Relaxed structures: Cs2TlScCl6

In Cs2TlScCl6, every Cs atom was replaced by Na, K or Rb. Each began in the structure of Cs2TlScCl6, and the atoms and the lattice relaxed within its symmetry.

Cs2TlScCl6 (P4/mmm), unstable to distortion according to a learned potential, relaxed in rev-vdW-DF2 (CP2K):
{"group": "P4/mmm", "cell": {"a": 5.485, "c": 11.029}, "sites": [["Cl", "2e", 0, 0.5, 0.5], ["Cl", "2f", 0, 0.5, 0], ["Cl", "2g", 0, 0, 0.2168], ["Cs", "2h", 0.5, 0.5, 0.274], ["Sc", "1a", 0, 0, 0], ["Tl", "1b", 0, 0, 0.5]]}

Na2TlScCl6 (P4/mmm), unstable to distortion according to a learned potential, relaxed in PBEsol (VASP):
{"group": "P4/mmm", "cell": {"a": 5.396, "c": 10.844}, "sites": [["Cl", "2e", 0, 0.5, 0.5], ["Cl", "2f", 0, 0.5, 0], ["Cl", "2g", 0, 0, 0.22], ["Na", "2h", 0.5, 0.5, 0.3368], ["Sc", "1a", 0, 0, 0], ["Tl", "1b", 0, 0, 0.5]]}

K2TlScCl6 (P4/mmm), unstable to distortion according to a learned potential, relaxed in PBEsol (VASP):
{"group": "P4/mmm", "cell": {"a": 5.422, "c": 10.893}, "sites": [["Cl", "2e", 0, 0.5, 0.5], ["Cl", "2f", 0, 0.5, 0], ["Cl", "2g", 0, 0, 0.2185], ["K", "2h", 0.5, 0.5, 0.3106], ["Sc", "1a", 0, 0, 0], ["Tl", "1b", 0, 0, 0.5]]}

K2TlScCl6 (P4/mmm), unstable to distortion according to a learned potential, relaxed in rev-vdW-DF2 (CP2K):
{"group": "P4/mmm", "cell": {"a": 5.46, "c": 10.928}, "sites": [["Cl", "2e", 0, 0.5, 0.5], ["Cl", "2f", 0, 0.5, 0], ["Cl", "2g", 0, 0, 0.2188], ["K", "2h", 0.5, 0.5, 0.302], ["Sc", "1a", 0, 0, 0], ["Tl", "1b", 0, 0, 0.5]]}

Rb2TlScCl6 (P4/mmm), unstable to distortion according to a learned potential, relaxed in PBEsol (VASP):
{"group": "P4/mmm", "cell": {"a": 5.425, "c": 10.913}, "sites": [["Cl", "2e", 0, 0.5, 0.5], ["Cl", "2f", 0, 0.5, 0], ["Cl", "2g", 0, 0, 0.2182], ["Rb", "2h", 0.5, 0.5, 0.2965], ["Sc", "1a", 0, 0, 0], ["Tl", "1b", 0, 0, 0.5]]}

Rb2TlScCl6 (P4/mmm), unstable to distortion according to a learned potential, relaxed in rev-vdW-DF2 (CP2K):
{"group": "P4/mmm", "cell": {"a": 5.462, "c": 10.947}, "sites": [["Cl", "2e", 0, 0.5, 0.5], ["Cl", "2f", 0, 0.5, 0], ["Cl", "2g", 0, 0, 0.2185], ["Rb", "2h", 0.5, 0.5, 0.2873], ["Sc", "1a", 0, 0, 0], ["Tl", "1b", 0, 0, 0.5]]}

Rb2TlScCl6 (P4/mmm), held on the lattice of Cs2TlScCl6, relaxed in r2SCAN (VASP):
{"group": "P4/mmm", "cell": {"a": 5.505, "c": 11.1}, "sites": [["Cl", "2e", 0, 0.5, 0.5], ["Cl", "2f", 0, 0.5, 0], ["Cl", "2g", 0, 0, 0.2154], ["Rb", "2h", 0.5, 0.5, 0.3], ["Sc", "1a", 0, 0, 0], ["Tl", "1b", 0, 0, 0.5]]}

Rb2TlScCl6 (P4/mmm), held on the lattice of Cs2TlScCl6, relaxed in PBEsol (VASP):
{"group": "P4/mmm", "cell": {"a": 5.435, "c": 10.966}, "sites": [["Cl", "2e", 0, 0.5, 0.5], ["Cl", "2f", 0, 0.5, 0], ["Cl", "2g", 0, 0, 0.2173], ["Rb", "2h", 0.5, 0.5, 0.2979], ["Sc", "1a", 0, 0, 0], ["Tl", "1b", 0, 0, 0.5]]}

Rb2TlScCl6 (P4/mmm), held on the lattice of Cs2TlScCl6, relaxed in rev-vdW-DF2 (CP2K):
{"group": "P4/mmm", "cell": {"a": 5.485, "c": 11.029}, "sites": [["Cl", "2e", 0, 0.5, 0.5], ["Cl", "2f", 0, 0.5, 0], ["Cl", "2g", 0, 0, 0.2171], ["Rb", "2h", 0.5, 0.5, 0.2896], ["Sc", "1a", 0, 0, 0], ["Tl", "1b", 0, 0, 0.5]]}
